Relaxed structures: Ge5Si2C

One point defect at a time was put into Ge5Si2C: C vacancy; C-on-Si antisite (site 1 of 2); Ge vacancy (site 3 of 5). The perfect cell has 32 atoms. Its lattice was held, and the atoms relaxed.

Ge5Si2C (P3m1), relaxed in PBEsol (GPAW):
{"group": "P3m1", "cell": {"a": 3.782, "c": 12.535}, "sites": [["C", "1b", "1/3", "2/3", 0.8448], ["Ge", "1a", 0, 0, 0.413], ["Ge", "1a", 0, 0, 0.6062], ["Ge", "1a", 0, 0, 0.8885], ["Ge", "1b", "1/3", "2/3", 0.6843], ["Ge", "1c", "2/3", "1/3", 0.3372], ["Si", "1a", 0, 0, 0.0811], ["Si", "1c", "2/3", "1/3", 0.1449]]}

A neutral C vacancy in Ge5Si2C (P3m1), 32-atom cell, relaxed in PBEsol (GPAW):
{"group": "P3m1", "cell": {"a": 7.563, "c": 12.535}, "sites": [["C", "3d", 0.5083, 0.0165, 0.1639], ["Ge", "1a", 0, 0, 0.2023], ["Ge", "1b", "1/3", "2/3", 0.1182], ["Ge", "1b", "1/3", "2/3", 0.3935], ["Ge", "1b", "1/3", "2/3", 0.5898], ["Ge", "1c", "2/3", "1/3", 0.6553], ["Ge", "3d", 0.1662, 0.3324, 0.6687], ["Ge", "3d", 0.2808, 0.1404, 0.3883], ["Ge", "3d", 0.3261, 0.1631, 0.5849], ["Ge", "3d", 0.3678, 0.1839, 0.1189], ["Ge", "3d", 0.5056, 0.0112, 0.3249], ["Si", "1b", "1/3", "2/3", 0.9242], ["Si", "1c", "2/3", "1/3", 0.8517], ["Si", "3d", 0.166, 0.3321, 0.8622], ["Si", "3d", 0.3382, 0.1691, 0.9247]]}

A neutral C-on-Si antisite (site 1 of 2) in Ge5Si2C (P3m1), 32-atom cell, relaxed in PBEsol (GPAW):
{"group": "P3m1", "cell": {"a": 7.563, "c": 12.535}, "sites": [["C", "1a", 0, 0, 0.9196], ["C", "1c", "2/3", "1/3", 0.1548], ["C", "3d", 0.1673, 0.3346, 0.1496], ["Ge", "1a", 0, 0, 0.0943], ["Ge", "1a", 0, 0, 0.3894], ["Ge", "1a", 0, 0, 0.5822], ["Ge", "1b", "1/3", "2/3", 0.6643], ["Ge", "1c", "2/3", "1/3", 0.3155], ["Ge", "3d", 0.0004, 0.5002, 0.3948], ["Ge", "3d", 0.0019, 0.5009, 0.1081], ["Ge", "3d", 0.1664, 0.3329, 0.3116], ["Ge", "3d", 0.3241, 0.1621, 0.6694], ["Ge", "3d", 0.5015, 0.003, 0.592], ["Si", "1b", "1/3", "2/3", 0.8571], ["Si", "3d", 0.2916, 0.1458, 0.8654], ["Si", "3d", 0.501, 0.002, 0.9167]]}

A neutral Ge vacancy (site 3 of 5) in Ge5Si2C (P3m1), 32-atom cell, relaxed in PBEsol (GPAW):
{"group": "P3m1", "cell": {"a": 7.563, "c": 12.535}, "sites": [["C", "1c", "2/3", "1/3", 0.1544], ["C", "3d", 0.203, 0.406, 0.1584], ["Ge", "1a", 0, 0, 0.3756], ["Ge", "1a", 0, 0, 0.5748], ["Ge", "1b", "1/3", "2/3", 0.6618], ["Ge", "1c", "2/3", "1/3", 0.3139], ["Ge", "3d", 0.0137, 0.5068, 0.1049], ["Ge", "3d", 0.1748, 0.3496, 0.3096], ["Ge", "3d", 0.3234, 0.1617, 0.6661], ["Ge", "3d", 0.5023, 0.0047, 0.5908], ["Ge", "3d", 0.5025, 0.005, 0.3974], ["Si", "1a", 0, 0, 0.9519], ["Si", "1b", "1/3", "2/3", 0.8537], ["Si", "3d", 0.3142, 0.1571, 0.8607], ["Si", "3d", 0.5015, 0.0031, 0.913]]}
